Relaxed structures from a DFT study of interstitial Cl in SnO2 (P42/mnm)

They can include metastable forms and reference structures, such as a clean host or a free molecule. Learned potentials proposed many of the starting structures, and made any amorphous part.

A periodic cell (ClO96Sn48, charge +2, atomic moments summing to 0.9 μB), relaxed in r2SCAN:
145
Lattice="-9.5187 -9.5187 0 9.5187 -9.5187 0 0 -9.5187 9.6027" pbc="T T T"
O 1.43 -12.807 0
O -6.115 -11.072 0.037
O 3.315 -10.985 0.009
Sn -0.002 -9.515 0.003
Sn 4.765 -9.525 0.004
O 1.446 -8.056 0.007
O -1.45 -6.217 0.006
Sn -0.008 -4.77 0.001
O 1.46 -3.301 0.006
O -0.931 -18.127 1.608
Sn -2.379 -16.651 1.599
Sn 2.319 -16.404 1.554
O -3.792 -15.202 1.605
O 0.884 -15.071 1.6
O -5.64 -13.491 1.6
O -0.965 -13.357 1.594
O 3.804 -13.391 1.596
Sn -7.072 -12.158 1.646
Sn -2.379 -11.907 1.6
Sn 2.37 -11.897 1.6
Sn 7.131 -11.905 1.595
O -8.693 -10.55 1.593
O -3.827 -10.43 1.591
O 0.913 -10.444 1.6
O 5.698 -10.441 1.601
Cl -7.148 -9.527 1.598
O -0.938 -8.597 1.598
O 3.847 -8.595 1.599
O -5.593 -8.493 1.605
Sn -2.371 -7.133 1.604
Sn 2.39 -7.142 1.599
O -3.842 -5.694 1.599
O 0.957 -5.648 1.603
O -0.917 -3.825 1.601
O -1.474 -20.506 3.205
O -3.281 -17.595 3.205
O 1.358 -17.489 3.162
O -6.188 -15.75 3.199
O -1.431 -15.756 3.208
O 3.3 -15.738 3.195
Sn -4.715 -14.316 3.234
Sn 4.768 -14.269 3.199
Sn -0.042 -14.238 3.22
O -8.085 -12.832 3.24
O -3.314 -12.811 3.213
O 1.433 -12.808 3.205
O 6.21 -12.821 3.193
O -6.03 -11.194 3.235
O -1.471 -10.972 3.205
O 3.313 -10.983 3.192
Sn -0.005 -9.514 3.195
Sn 4.762 -9.523 3.197
O -3.306 -8.071 3.2
O 1.445 -8.054 3.19
O -1.466 -6.22 3.201
Sn -0.022 -4.777 3.205
Sn -0.13 -19.013 3.261
Sn -4.652 -9.6 3.263
O -3.839 -19.959 4.804
O 0.967 -19.913 4.75
O 3.798 -18.176 4.755
Sn -2.388 -16.655 4.814
Sn 2.398 -16.655 4.812
Sn 7.136 -16.656 4.806
O -3.808 -15.203 4.827
O 0.937 -15.2 4.789
O 5.672 -15.204 4.792
O -5.702 -13.416 4.823
O -0.931 -13.364 4.827
O 3.819 -13.358 4.792
O 8.578 -13.355 4.79
Sn -7.117 -11.911 4.828
Sn -2.362 -11.911 4.818
Sn 2.382 -11.891 4.79
Sn 7.115 -11.911 4.809
O 0.931 -10.441 4.787
O -0.935 -8.599 4.796
O 3.825 -8.596 4.788
Sn 2.377 -7.135 4.787
O 0.928 -5.68 4.794
O -0.943 -18.107 4.857
O -3.783 -10.439 4.872
Sn -0.003 -23.788 6.381
O 1.433 -22.31 6.402
O -1.433 -20.507 6.385
O 3.309 -20.494 6.415
Sn 0.027 -19.059 6.42
Sn -4.786 -19.017 6.383
Sn 4.745 -19.029 6.426
O -3.326 -17.569 6.418
O 1.464 -17.585 6.395
O 6.174 -17.559 6.39
O -6.192 -15.766 6.399
O -1.438 -15.736 6.399
O 3.316 -15.748 6.404
O 8.062 -15.728 6.394
Sn -4.757 -14.287 6.421
Sn 0.015 -14.289 6.413
Sn 4.745 -14.268 6.388
O -3.302 -12.829 6.408
O 1.444 -12.81 6.398
O 6.198 -12.821 6.403
O -1.415 -10.998 6.412
O 3.295 -10.972 6.407
Sn 0.015 -9.529 6.375
O 1.451 -8.063 6.387
O -3.816 -19.968 7.947
O 8.542 -18.117 7.928
O 0.943 -24.66 7.979
O -0.951 -22.873 7.976
O 3.832 -22.876 8.008
Sn -2.371 -21.42 7.989
Sn 2.383 -21.422 8.015
O 0.936 -19.961 8.015
O 5.694 -19.958 8.006
O -0.92 -18.117 7.998
O 3.829 -18.116 8.014
Sn 2.378 -16.666 8.011
Sn -7.16 -16.645 7.974
Sn -2.355 -16.645 7.994
Sn 7.122 -16.646 7.983
O -3.818 -15.201 8.011
O 0.941 -15.199 8.01
O 5.691 -15.194 7.974
O -0.912 -13.352 8.01
O 3.823 -13.358 8.014
Sn -2.377 -11.902 7.996
Sn 2.362 -11.903 7.99
O 0.961 -10.382 8.048
O -5.727 -18.164 8.052
Sn -4.631 -19.061 9.543
Sn 9.409 -18.955 9.537
O 1.273 -26.884 9.567
O -1.443 -25.266 9.588
Sn -0.041 -23.762 9.568
O -3.328 -22.321 9.594
O -1.477 -20.481 9.597
O 8.064 -20.485 9.601
O -3.286 -17.568 9.597
O 6.232 -17.586 9.597
O -6.192 -15.725 9.562
O 3.328 -15.75 9.597
Sn -4.737 -14.261 9.597
Sn 4.803 -14.321 9.581
O -3.293 -12.819 9.601

A periodic cell (ClO48Sn24, charge -1), relaxed in r2SCAN:
73
Lattice="9.5187 0 0 0 9.5187 0 0 0 9.6027" pbc="T T T"
Sn 4.698 0.012 0.015
O 1.484 1.457 0.01
O 6.154 1.46 0.003
O 3.34 3.339 0.006
O 8.029 3.335 0.007
Sn 4.824 4.768 0.014
Sn 9.471 4.809 0.011
O 6.259 6.239 0.018
O 1.427 6.255 0.008
O 8.105 8.035 0.008
O 3.245 8.103 0.018
Sn 0.064 9.472 0.001
O 8.574 0.853 1.524
O 3.814 0.982 1.598
Sn 7.122 2.318 1.573
Sn 2.375 2.448 1.593
O 0.964 3.917 1.565
O 5.729 3.861 1.63
O 3.888 5.717 1.588
Sn 2.382 7.121 1.62
Sn 7.142 7.203 1.616
O 5.649 8.634 1.601
O 8.595 5.727 1.666
O 0.925 8.583 1.653
O 8.291 3.027 2.997
Sn 4.735 0.104 3.196
Sn 9.501 0.099 3.201
O 6.206 1.522 3.237
O 1.436 1.554 3.171
O 3.313 3.341 3.194
Sn 9.492 4.683 3.217
Sn 4.761 4.786 3.209
O 1.567 6.146 3.205
O 6.222 6.259 3.213
O 3.328 8.104 3.179
O 7.914 8.26 3.189
O 3.803 0.976 4.816
O 8.586 0.995 4.8
Sn 2.39 2.404 4.811
Sn 7.269 2.617 4.793
O 5.571 3.787 4.815
O 1.025 3.888 4.808
O 8.079 4.63 4.77
O 3.931 5.786 4.803
Sn 2.442 7.211 4.818
Sn 6.959 7.291 4.814
O 5.531 8.65 4.804
O 1.141 8.901 4.8
Cl 9.234 6.77 5.027
Sn 4.758 0.102 6.433
Sn 9.48 0.101 6.408
O 1.427 1.55 6.444
O 6.211 1.529 6.375
O 3.311 3.338 6.43
Sn 9.501 4.672 6.406
Sn 4.746 4.791 6.417
O 1.703 6.058 6.445
O 6.231 6.246 6.408
O 3.331 8.123 6.443
O 7.793 8.381 6.472
O 8.266 3.054 6.591
O 0.903 8.559 7.943
O 3.818 0.982 8.027
Sn 7.121 2.329 8.036
Sn 2.373 2.438 8.024
O 5.725 3.862 7.994
O 8.599 5.728 7.961
Sn 2.404 7.128 8.008
Sn 7.133 7.202 8.009
O 5.62 8.614 8.043
O 8.602 0.895 8.095
O 0.948 3.894 8.063
O 3.921 5.736 8.053

A periodic cell (ClO48Sn24, charge +3), relaxed in HSE06:
73
Lattice="9.5187 0 0 0 9.5187 0 0 0 9.6027" pbc="T T T"
O 1.583 5.961 0.111
O 3.59 0.91 1.581
O 8.688 0.949 1.577
Cl 2.04 1.342 1.59
Sn 7.134 2.317 1.575
O 0.601 3.751 1.577
O 5.692 3.819 1.575
Sn 2.471 4.175 1.571
O 3.858 5.639 1.575
O 8.531 5.751 1.575
Sn 2.352 7.248 1.576
Sn 7.098 7.208 1.574
O 0.76 8.452 1.576
O 5.542 8.624 1.575
O 1.58 5.967 3.044
O 6.195 1.401 3.159
O 7.95 3.297 3.191
O 3.327 3.446 3.202
Sn 9.32 4.789 3.209
O 6.255 6.244 3.176
O 3.239 8.077 3.186
O 7.952 8.116 3.182
Sn 9.463 9.445 3.209
O 1.619 1.244 3.328
Sn 4.964 4.735 3.257
Sn 4.763 9.474 3.257
O 0.862 3.798 4.715
O 8.656 0.912 4.78
O 3.881 0.986 4.773
Sn 7.146 2.302 4.8
Sn 2.401 2.433 4.795
O 5.709 3.776 4.839
O 3.926 5.709 4.761
O 8.604 5.73 4.816
Sn 2.391 7.054 4.784
Sn 7.133 7.17 4.813
O 0.864 8.435 4.753
O 5.62 8.546 4.811
O 1.508 1.43 6.372
O 6.242 1.373 6.376
O 8.07 3.259 6.376
O 3.272 3.368 6.38
Sn 0.006 4.694 6.377
Sn 4.776 4.777 6.378
O 1.516 6.092 6.376
O 6.249 6.2 6.378
O 3.237 8.063 6.377
O 8.039 8.114 6.375
Sn 0.07 9.473 6.375
Sn 4.704 9.515 6.378
O 5.712 3.777 7.915
O 8.605 5.732 7.938
Sn 7.135 7.174 7.941
O 5.621 8.546 7.944
O 8.653 0.909 7.968
O 3.881 0.985 7.982
Sn 7.146 2.3 7.952
Sn 2.393 2.425 7.962
O 0.862 3.801 8.037
O 3.926 5.711 7.994
Sn 2.391 7.054 7.97
O 0.863 8.433 7.997
O 1.605 1.252 9.419
O 3.331 3.444 9.548
Sn 4.966 4.735 9.495
Sn 9.319 4.788 9.544
Sn 4.76 9.475 9.498
Sn 9.471 9.454 9.542
O 6.194 1.401 9.596
O 7.951 3.295 9.562
O 6.255 6.246 9.576
O 3.238 8.077 9.569
O 7.958 8.12 9.572

A periodic cell (ClO48Sn24, charge +2, net moment 1 μB), relaxed in HSE06:
73
Lattice="9.5187 0 0 0 9.5187 0 0 0 9.6027" pbc="T T T"
O 3.382 7.988 0.058
Sn 2.329 2.634 1.539
O 8.573 0.907 1.594
O 3.91 0.987 1.592
Sn 7.144 2.397 1.594
O 5.713 3.83 1.591
O 0.92 4.003 1.59
O 3.844 5.511 1.587
O 8.567 5.687 1.585
Sn 2.436 6.876 1.639
Sn 7.136 7.121 1.583
O 0.843 8.527 1.582
O 5.706 8.611 1.582
Cl 2.372 9.51 1.585
O 1.379 1.528 3.119
Sn 9.382 0.024 3.24
O 6.234 1.437 3.193
O 3.317 3.282 3.18
O 8.076 3.274 3.195
Sn 4.811 4.732 3.222
Sn 9.457 4.777 3.214
O 1.418 6.22 3.231
O 6.202 6.23 3.193
O 3.474 7.842 3.219
O 8.029 8.049 3.197
Sn 4.865 9.432 3.247
O 3.801 0.858 4.737
O 0.957 8.643 4.731
O 8.566 0.921 4.832
Sn 2.392 2.378 4.781
Sn 7.126 2.384 4.806
O 0.935 3.839 4.771
O 5.699 3.837 4.806
O 3.806 5.616 4.802
O 8.575 5.666 4.803
Sn 2.402 7.135 4.81
Sn 7.134 7.112 4.814
O 5.729 8.603 4.858
Sn 4.724 0.025 6.398
O 1.462 1.455 6.367
O 6.161 1.493 6.395
O 3.333 3.253 6.385
O 8.076 3.302 6.38
Sn 0.014 4.756 6.381
Sn 4.745 4.762 6.398
O 6.203 6.217 6.399
O 1.426 6.265 6.394
O 8.118 8.024 6.385
O 3.297 8.062 6.413
Sn 0.037 9.491 6.381
O 8.548 0.915 7.919
O 5.711 8.597 7.95
O 3.802 0.874 8.047
Sn 2.358 2.382 7.969
Sn 7.145 2.406 7.964
O 0.955 3.902 7.977
O 5.704 3.852 7.975
O 3.825 5.679 8.009
O 8.581 5.681 7.975
Sn 2.367 7.138 7.998
Sn 7.152 7.134 7.974
O 0.958 8.659 8.043
Sn 9.41 0.088 9.53
O 3.343 3.297 9.548
Sn 4.895 9.498 9.541
O 6.25 1.47 9.582
O 1.286 1.674 9.56
O 8.078 3.287 9.585
Sn 4.823 4.739 9.565
Sn 9.469 4.784 9.559
O 1.445 6.235 9.601
O 6.203 6.243 9.585
O 8.044 8.082 9.586

A periodic cell (ClO48Sn24, charge +1), relaxed in HSE06:
73
Lattice="9.5187 0 0 0 9.5187 0 0 0 9.6027" pbc="T T T"
O 8.559 0.922 1.589
O 3.928 0.958 1.588
Sn 7.138 2.397 1.589
Sn 2.284 2.56 1.589
O 5.716 3.83 1.588
O 0.926 4 1.589
O 3.845 5.508 1.588
O 8.569 5.69 1.588
Sn 2.499 6.945 1.588
Sn 7.141 7.125 1.589
O 0.765 8.527 1.589
O 5.72 8.607 1.589
Cl 2.336 9.485 1.587
Sn 9.411 0.072 3.242
O 6.233 1.453 3.197
O 1.255 1.674 3.22
O 3.321 3.27 3.188
O 8.077 3.293 3.196
Sn 4.801 4.725 3.214
Sn 9.485 4.791 3.212
O 1.45 6.247 3.183
O 6.205 6.225 3.195
O 3.52 7.837 3.226
O 8.035 8.073 3.2
Sn 4.859 9.452 3.24
O 3.786 0.863 4.737
O 0.972 8.655 4.733
Sn 2.355 2.386 4.789
Sn 7.142 2.39 4.805
O 5.707 3.837 4.799
O 0.957 3.914 4.801
O 3.805 5.603 4.801
O 8.578 5.685 4.795
Sn 2.408 7.133 4.789
Sn 7.137 7.13 4.805
O 8.54 0.9 4.854
O 5.739 8.623 4.852
Sn 4.722 0.037 6.388
O 1.439 1.468 6.39
O 6.153 1.511 6.39
O 3.335 3.231 6.39
O 8.079 3.307 6.39
Sn 4.751 4.738 6.389
Sn 0.009 4.782 6.389
O 6.201 6.213 6.39
O 1.428 6.288 6.39
O 8.127 8.01 6.39
O 3.321 8.051 6.39
Sn 0.042 9.48 6.388
O 8.541 0.899 7.924
O 5.739 8.624 7.927
O 3.787 0.862 8.042
Sn 2.355 2.386 7.99
Sn 7.142 2.39 7.974
O 5.706 3.837 7.98
O 0.958 3.914 7.978
O 3.805 5.603 7.978
O 8.578 5.684 7.984
Sn 2.407 7.133 7.991
Sn 7.137 7.13 7.973
O 0.971 8.655 8.046
Sn 9.41 0.072 9.538
Sn 4.859 9.452 9.541
O 6.234 1.452 9.581
O 1.254 1.675 9.559
O 3.321 3.27 9.592
O 8.077 3.293 9.583
Sn 4.801 4.725 9.565
Sn 9.486 4.791 9.568
O 1.45 6.247 9.596
O 6.205 6.225 9.584
O 3.521 7.836 9.552
O 8.034 8.073 9.579

A periodic cell (ClO48Sn24, charge -1), relaxed in HSE06:
73
Lattice="9.5187 0 0 0 9.5187 0 0 0 9.6027" pbc="T T T"
Sn 9.474 0.017 0.01
O 8.051 3.312 0.002
O 6.228 6.204 0.002
Sn 4.804 9.499 0.008
Cl 2.387 9.511 0.804
O 8.598 0.936 1.617
Sn 2.401 2.424 1.588
Sn 7.108 2.372 1.61
O 0.968 3.915 1.621
O 5.696 3.85 1.595
O 3.79 5.599 1.621
O 8.583 5.669 1.596
Sn 2.362 7.092 1.588
Sn 7.168 7.146 1.609
O 5.678 8.584 1.617
O 4.264 1.289 1.705
O 0.496 8.237 1.702
Sn 4.798 0.041 3.209
O 1.45 1.446 3.177
O 3.253 3.339 3.238
O 8.076 3.317 3.192
Sn 4.755 4.741 3.2
Sn 0.004 4.776 3.2
O 1.504 6.18 3.236
O 6.2 6.201 3.191
O 3.312 8.068 3.178
Sn 9.478 9.479 3.209
O 6.352 1.405 3.267
O 7.928 8.11 3.266
O 3.823 0.928 4.797
O 8.647 0.925 4.829
Sn 2.337 2.362 4.791
Sn 7.204 2.39 4.813
O 0.89 3.836 4.811
O 5.706 3.82 4.785
O 3.869 5.68 4.812
O 8.573 5.697 4.785
Sn 7.074 7.127 4.813
Sn 2.423 7.155 4.79
O 0.935 8.59 4.797
O 5.633 8.594 4.828
Sn 4.742 0.042 6.411
O 1.448 1.444 6.403
O 6.214 1.492 6.388
O 3.307 3.249 6.373
O 8.08 3.324 6.415
Sn 4.771 4.692 6.388
Sn 9.508 4.823 6.388
O 6.198 6.194 6.415
O 1.451 6.267 6.373
O 8.065 8.025 6.388
O 3.311 8.072 6.402
Sn 0.018 9.474 6.413
O 0.972 3.969 7.937
O 3.785 5.544 7.934
O 3.824 0.927 8.024
O 8.558 0.872 7.964
Sn 2.339 2.417 7.991
Sn 7.157 2.375 7.999
O 5.699 3.823 8.01
O 8.58 5.695 8.009
Sn 2.422 7.1 7.99
Sn 7.121 7.143 7.998
O 0.935 8.588 8.026
O 5.722 8.646 7.963
O 1.099 1.873 9.499
O 3.669 7.633 9.492
O 6.296 1.413 9.578
O 3.314 3.298 9.582
Sn 0.007 4.73 9.593
Sn 4.751 4.789 9.591
O 1.444 6.221 9.583
O 7.98 8.105 9.578

A periodic cell (ClO48Sn24, net moment 1 μB), relaxed in HSE06:
73
Lattice="9.5187 0 0 0 9.5187 0 0 0 9.6027" pbc="T T T"
O 8.585 0.932 1.588
O 4.202 1.214 1.587
Sn 7.135 2.386 1.588
Sn 2.346 2.509 1.588
O 5.71 3.837 1.588
O 0.945 3.958 1.588
O 3.83 5.551 1.588
O 8.572 5.681 1.588
Sn 2.441 6.992 1.588
Sn 7.142 7.135 1.588
O 0.482 8.271 1.588
O 5.695 8.595 1.587
Cl 2.326 9.471 1.593
Sn 9.443 0.021 3.21
O 6.292 1.436 3.219
O 1.264 1.667 3.231
O 3.3 3.304 3.209
O 8.08 3.303 3.191
Sn 4.784 4.738 3.208
Sn 9.503 4.777 3.204
O 1.469 6.216 3.204
O 6.202 6.214 3.191
O 3.517 7.844 3.239
O 7.975 8.091 3.222
Sn 4.828 9.503 3.206
O 3.787 0.889 4.744
O 0.972 8.629 4.741
O 8.573 0.89 4.837
Sn 2.343 2.394 4.793
Sn 7.168 2.382 4.801
O 5.712 3.829 4.79
O 0.942 3.912 4.816
O 3.82 5.605 4.816
O 8.573 5.694 4.785
Sn 2.423 7.127 4.793
Sn 7.111 7.139 4.801
O 5.709 8.636 4.835
Sn 4.73 0.044 6.389
O 1.441 1.457 6.389
O 6.177 1.508 6.389
O 3.329 3.235 6.389
O 8.085 3.309 6.389
Sn 4.766 4.713 6.389
Sn 9.514 4.808 6.389
O 6.196 6.212 6.389
O 1.435 6.285 6.389
O 8.104 8.013 6.389
O 3.32 8.064 6.389
Sn 0.034 9.475 6.389
O 8.574 0.89 7.941
O 5.708 8.635 7.943
O 3.788 0.89 8.033
Sn 2.343 2.393 7.985
Sn 7.168 2.382 7.977
O 5.712 3.829 7.989
O 0.942 3.912 7.963
O 3.821 5.607 7.962
O 8.573 5.693 7.992
Sn 2.422 7.128 7.985
Sn 7.11 7.139 7.976
O 0.971 8.629 8.037
O 1.266 1.664 9.548
O 3.514 7.847 9.539
Sn 9.443 0.021 9.569
O 6.292 1.436 9.559
O 3.299 3.305 9.569
O 8.08 3.303 9.588
Sn 4.784 4.738 9.571
Sn 9.503 4.777 9.575
O 1.469 6.217 9.574
O 6.202 6.214 9.587
O 7.975 8.091 9.556
Sn 4.827 9.503 9.572

A periodic cell (ClO48Sn24, net moment 1 μB), relaxed in HSE06:
73
Lattice="9.5187 0 0 0 9.5187 0 0 0 9.6027" pbc="T T T"
Cl 2.387 0.004 1.217
O 8.593 0.931 1.606
O 4.198 1.221 1.632
Sn 7.131 2.383 1.595
Sn 2.334 2.501 1.595
O 5.698 3.829 1.59
O 0.932 3.948 1.608
O 3.826 5.569 1.607
O 8.58 5.688 1.59
Sn 2.423 7.017 1.594
Sn 7.148 7.134 1.595
O 0.567 8.301 1.63
O 5.685 8.585 1.606
Sn 9.468 0 3.214
O 6.296 1.429 3.228
O 1.367 1.548 3.211
O 3.277 3.321 3.218
O 8.073 3.308 3.193
Sn 4.782 4.731 3.209
Sn 9.496 4.786 3.209
O 1.482 6.196 3.218
O 6.205 6.209 3.193
O 3.393 7.968 3.21
O 7.983 8.087 3.228
Sn 4.812 9.515 3.216
O 3.809 0.907 4.769
O 8.6 0.906 4.83
Sn 2.346 2.381 4.797
Sn 7.174 2.38 4.807
O 5.703 3.819 4.791
O 0.914 3.869 4.809
O 3.845 5.647 4.809
O 8.575 5.698 4.792
Sn 2.414 7.136 4.797
Sn 7.105 7.136 4.807
O 0.951 8.609 4.77
O 5.679 8.61 4.831
Sn 4.727 0.039 6.4
O 1.449 1.451 6.397
O 6.184 1.494 6.39
O 3.319 3.243 6.389
O 8.074 3.316 6.398
Sn 4.767 4.712 6.388
Sn 9.511 4.805 6.388
O 6.204 6.201 6.398
O 1.44 6.273 6.388
O 8.095 8.022 6.39
O 3.311 8.066 6.397
Sn 0.032 9.477 6.4
O 8.556 0.885 7.94
O 5.722 8.63 7.941
Sn 2.34 2.402 7.993
Sn 7.155 2.382 7.982
O 5.699 3.82 7.998
O 0.952 3.936 7.953
O 3.808 5.581 7.953
O 8.579 5.696 7.997
Sn 2.418 7.114 7.992
Sn 7.124 7.135 7.982
O 3.795 0.888 8.051
O 0.965 8.629 8.051
O 1.165 1.775 9.519
O 3.593 7.741 9.519
Sn 9.44 0.042 9.576
O 6.296 1.416 9.571
O 3.298 3.302 9.587
O 8.064 3.308 9.592
Sn 4.773 4.753 9.578
Sn 9.504 4.764 9.578
O 1.461 6.214 9.586
O 6.214 6.209 9.592
O 7.983 8.1 9.571
Sn 4.839 9.474 9.576

A periodic cell (ClO48Sn24, charge +3), relaxed in DD-RSH-CAM:
73
Lattice="9.5187 0 0 0 9.5187 0 0 0 9.6027" pbc="T T T"
O 1.571 5.978 0.106
O 3.534 0.868 1.585
O 8.671 0.93 1.578
Cl 2.025 1.352 1.598
Sn 7.13 2.317 1.575
O 0.619 3.788 1.577
O 5.696 3.831 1.576
Sn 2.49 4.149 1.57
O 3.841 5.622 1.576
O 8.516 5.733 1.575
Sn 2.351 7.241 1.576
Sn 7.102 7.207 1.572
O 0.784 8.472 1.576
O 5.547 8.647 1.575
O 1.568 5.984 3.049
O 6.181 1.415 3.159
O 7.964 3.282 3.188
O 3.329 3.452 3.21
Sn 9.322 4.788 3.212
O 6.239 6.263 3.174
O 3.255 8.058 3.185
O 7.97 8.092 3.181
Sn 9.46 9.441 3.209
O 1.618 1.256 3.322
Sn 4.959 4.747 3.256
Sn 4.766 9.467 3.266
O 0.871 3.807 4.718
O 8.643 0.897 4.776
O 3.873 0.968 4.774
Sn 7.147 2.308 4.799
Sn 2.403 2.428 4.798
O 5.72 3.796 4.831
O 3.919 5.7 4.767
O 8.591 5.711 4.813
Sn 2.392 7.058 4.784
Sn 7.135 7.166 4.813
O 0.878 8.456 4.754
O 5.64 8.559 4.814
O 1.498 1.441 6.37
O 6.233 1.394 6.375
O 3.285 3.349 6.383
O 8.075 3.25 6.376
Sn 0.004 4.694 6.376
Sn 4.78 4.775 6.378
O 1.504 6.11 6.376
O 6.241 6.213 6.379
O 3.252 8.051 6.376
O 8.054 8.095 6.374
Sn 0.064 9.476 6.375
Sn 4.713 9.515 6.377
O 5.723 3.797 7.923
O 8.591 5.713 7.94
Sn 7.141 7.172 7.942
O 5.641 8.559 7.941
O 8.638 0.894 7.97
O 3.874 0.966 7.979
Sn 7.146 2.306 7.953
Sn 2.392 2.416 7.962
O 0.869 3.809 8.033
O 3.919 5.702 7.988
Sn 2.392 7.059 7.969
O 0.876 8.452 7.994
O 1.6 1.264 9.421
O 3.333 3.448 9.542
Sn 4.959 4.746 9.498
Sn 9.321 4.786 9.54
Sn 4.763 9.468 9.489
Sn 9.474 9.455 9.541
O 6.179 1.415 9.595
O 7.965 3.28 9.565
O 6.239 6.264 9.577
O 3.252 8.059 9.57
O 7.978 8.098 9.573

A periodic cell (ClO48Sn24, charge +1), relaxed in DD-RSH-CAM:
73
Lattice="9.5187 0 0 0 9.5187 0 0 0 9.6027" pbc="T T T"
O 1.463 6.241 -0.001
O 3.926 0.929 1.587
O 8.564 0.93 1.588
Sn 7.14 2.399 1.588
Sn 2.275 2.559 1.589
O 5.708 3.825 1.589
O 0.905 3.982 1.589
O 3.87 5.524 1.588
O 8.576 5.694 1.588
Sn 2.513 6.942 1.588
Sn 7.139 7.122 1.588
O 0.766 8.561 1.589
O 5.713 8.598 1.588
Cl 2.333 9.481 1.589
Sn 9.403 0.072 3.245
O 6.241 1.452 3.196
O 1.27 1.662 3.227
O 3.308 3.276 3.182
O 8.066 3.3 3.198
Sn 4.802 4.722 3.215
Sn 9.486 4.792 3.211
O 1.463 6.242 3.177
O 6.216 6.218 3.197
O 3.506 7.849 3.232
O 8.028 8.073 3.198
Sn 4.863 9.453 3.24
O 3.804 0.874 4.741
O 0.955 8.645 4.737
Sn 2.357 2.39 4.791
Sn 7.139 2.391 4.807
O 5.695 3.83 4.8
O 0.943 3.907 4.799
O 3.819 5.611 4.798
O 8.589 5.691 4.796
Sn 2.406 7.129 4.79
Sn 7.139 7.13 4.806
O 5.73 8.614 4.849
O 8.548 0.909 4.853
Sn 4.728 0.033 6.389
O 1.447 1.464 6.39
O 6.168 1.501 6.39
O 3.319 3.246 6.39
O 8.069 3.313 6.39
Sn 4.749 4.742 6.389
Sn 0.011 4.779 6.39
O 6.212 6.208 6.39
O 1.443 6.274 6.39
O 8.111 8.02 6.389
O 3.313 8.055 6.389
Sn 0.036 9.484 6.389
O 8.548 0.909 7.926
O 5.731 8.614 7.93
O 3.804 0.873 8.038
Sn 2.357 2.39 7.988
Sn 7.139 2.391 7.972
O 5.695 3.83 7.979
O 0.944 3.907 7.981
O 3.819 5.611 7.981
O 8.589 5.691 7.983
Sn 2.406 7.13 7.989
Sn 7.139 7.129 7.973
O 0.954 8.646 8.043
Sn 9.403 0.072 9.534
O 3.506 7.849 9.547
Sn 4.864 9.453 9.538
O 6.241 1.452 9.583
O 1.27 1.662 9.553
O 3.308 3.276 9.597
O 8.066 3.3 9.581
Sn 4.802 4.722 9.565
Sn 9.486 4.792 9.568
O 6.216 6.218 9.582
O 8.028 8.073 9.581

A periodic cell (ClO48Sn24, net moment 1 μB), relaxed in DD-RSH-CAM:
73
Lattice="9.5187 0 0 0 9.5187 0 0 0 9.6027" pbc="T T T"
O 3.263 3.278 0.008
Cl 2.783 0.308 1.161
O 8.583 0.911 1.601
Sn 7.137 2.374 1.607
Sn 2.205 2.582 1.6
O 5.694 3.834 1.595
O 0.842 3.973 1.599
O 3.804 5.595 1.601
O 8.554 5.695 1.587
Sn 2.364 7.063 1.574
Sn 7.122 7.112 1.589
O 0.734 8.442 1.591
O 5.665 8.531 1.594
O 4.572 1.331 1.824
O 1.347 1.536 3.203
O 3.223 3.331 3.199
O 8.061 3.326 3.197
Sn 4.753 4.734 3.199
Sn 9.465 4.811 3.216
O 1.453 6.213 3.206
O 6.195 6.204 3.203
O 3.349 8.003 3.187
O 7.997 8.053 3.215
Sn 9.473 9.493 3.2
O 6.4 1.373 3.264
Sn 4.859 9.463 3.26
O 3.823 0.904 4.773
O 8.624 0.899 4.829
Sn 2.338 2.367 4.791
Sn 7.187 2.376 4.814
O 5.67 3.798 4.782
O 0.898 3.86 4.794
O 3.834 5.645 4.801
O 8.573 5.688 4.809
Sn 2.404 7.134 4.787
Sn 7.112 7.116 4.81
O 0.938 8.59 4.775
O 5.676 8.575 4.857
Sn 4.721 0.038 6.405
O 1.456 1.435 6.394
O 6.2 1.476 6.389
O 3.284 3.252 6.39
O 8.066 3.312 6.4
Sn 4.751 4.705 6.388
Sn 0.006 4.778 6.386
O 1.447 6.247 6.378
O 6.197 6.181 6.394
O 8.072 8.014 6.389
O 3.299 8.057 6.394
Sn 0.016 9.469 6.397
O 8.55 0.867 7.941
O 5.699 8.594 7.94
O 3.831 0.906 8.035
Sn 2.322 2.382 7.997
Sn 7.155 2.372 7.979
O 5.669 3.797 8.003
O 0.928 3.916 7.967
O 3.806 5.582 7.964
O 8.566 5.685 7.972
Sn 2.394 7.095 7.985
Sn 7.117 7.12 7.977
O 0.953 8.614 8.036
O 1.111 1.741 9.504
O 3.481 7.778 9.54
Sn 9.446 0.016 9.578
O 6.316 1.408 9.56
O 8.038 3.312 9.593
Sn 4.75 4.741 9.587
Sn 9.455 4.786 9.563
O 1.421 6.2 9.574
O 6.203 6.193 9.579
O 7.995 8.065 9.575
Sn 4.891 9.47 9.56
